Fe3Co4Ge (P4/mmm)

The starting structure is a calculated one from the Alexandria database (agm006065408).

How was it computed?
We optimised the atoms and lattice with plane-wave PBEsol in VASP, keeping the symmetry. We then ran TM (VASP) on the result. For comparison we relaxed it with the machine-learned potential PET-OMat-S.

Computing times, on virtual CPUs of a shared AMD EPYC server
Method | k-points | One run
PBEsol (VASP) | 10×10×7 | not given
TM (VASP) | 10×10×7 | not given
LAK (VASP) | 10×10×7 | not given
PET-OMat-S | n/a | under 1 s on 1 CPU
PBEsol+DMFT (w2dynamics) | 12×12×8 | 12 min on 16 CPUs
One run is the wall time to compute the 8-atom cell from scratch, at fixed geometry with those k-points, plus any analysis of its bands, orbitals and charges, which differs between methods. DMFT's k-points and times are for primitive cells, which can have fewer atoms, and one run covers its bands and all the iterations of its loop.

The anisotropy is the energy with the spins across an axis, as a mean over such directions, less that with them along it. Here that axis is the crystal's main axis of symmetry. It is the spin-orbit part alone, with no dipolar or shape energy, for a perfectly ordered crystal at 0 K, from the magnetic force theorem on a finer k-mesh than the one listed (in the first method, 16×16×12). In tests on 17 metals, PBEsol gave the measured sign for 16, but came within a factor of two for only 10. TM is Tao and Mo's meta-GGA, which comes from an expansion of the density matrix. The spins were started parallel, and another order may lie lower.

What does the calculation predict?
Property | PBEsol | PET-OMat-S | TM
Formation energy (eV/atom) | −0.107 | −0.108 | n/a
Spin moment per atom (μB) | 1.77 | n/a | 1.83
Volume per atom (Å³) | 11.11 | 11.65 | n/a
Magnetocrystalline anisotropy (positive for an easy axis), in meV/atom | 0.001 | n/a | n/a

It has no band gap in PBEsol, and the states at the Fermi level are mainly Fe d and Co d. LAK in the program VASP disagrees on the formation energy, giving −0.239 eV/atom. Dynamical mean-field theory (PBEsol+DMFT in w2dynamics; U = 7.3 eV and J = 0.88 eV on Co d; U = 6.6 eV and J = 0.82 eV on Fe d) describes the paramagnet at 600 K. Such results depend on U and J. The paramagnet is a bad metal, in which d electrons of Fe scatter too strongly to form quasiparticles, so it has no mass enhancement. It has unscreened d moments of up to 2.5 μB.

What is known of its stability?
At 0 K, PET-OMat-S finds no imaginary vibration in a supercell of 64 atoms.

Where are the atoms?
The crystal is tetragonal (P4/mmm). Its primitive cell in fractional coordinates:
a, b, c = 3.968, 3.968, 5.646 Å; α, β, γ = 90°, 90°, 90°
Fe 0 0 0
Fe 0 0 0.5
Fe 0.5 0.5 0
Co 0 0.5 0.2482
Co 0 0.5 0.7518
Co 0.5 0 0.2482
Co 0.5 0 0.7518
Ge 0.5 0.5 0.5